Relaxed structures: GaBi

In GaBi, every Bi atom was replaced by P, As or Sb. Each began in the structure of GaBi, and the atoms and the lattice relaxed within its symmetry.

GaBi (F-43m), relaxed in PBEsol (VASP):
{"group": "F-43m", "cell": {"a": 6.332}, "sites": [["Bi", "4a", 0, 0, 0], ["Ga", "4c", 0.25, 0.25, 0.25]]}

GaBi (F-43m), relaxed in r2SCAN+D4 (VASP):
{"group": "F-43m", "cell": {"a": 6.325}, "sites": [["Bi", "4a", 0, 0, 0], ["Ga", "4c", 0.25, 0.25, 0.25]]}

GaSb (F-43m), held on the lattice of GaBi, relaxed in PBEsol (VASP):
{"group": "F-43m", "cell": {"a": 6.332}, "sites": [["Ga", "4c", 0.25, 0.25, 0.25], ["Sb", "4a", 0, 0, 0]]}

GaSb (F-43m), held on the lattice of GaBi, relaxed in r2SCAN+D4 (VASP):
{"group": "F-43m", "cell": {"a": 6.325}, "sites": [["Ga", "4c", 0.25, 0.25, 0.25], ["Sb", "4a", 0, 0, 0]]}

GaSb (F-43m), held on the lattice of GaBi, relaxed in PBE (SIESTA):
{"group": "F-43m", "cell": {"a": 6.492}, "sites": [["Ga", "4c", 0.25, 0.25, 0.25], ["Sb", "4a", 0, 0, 0]]}
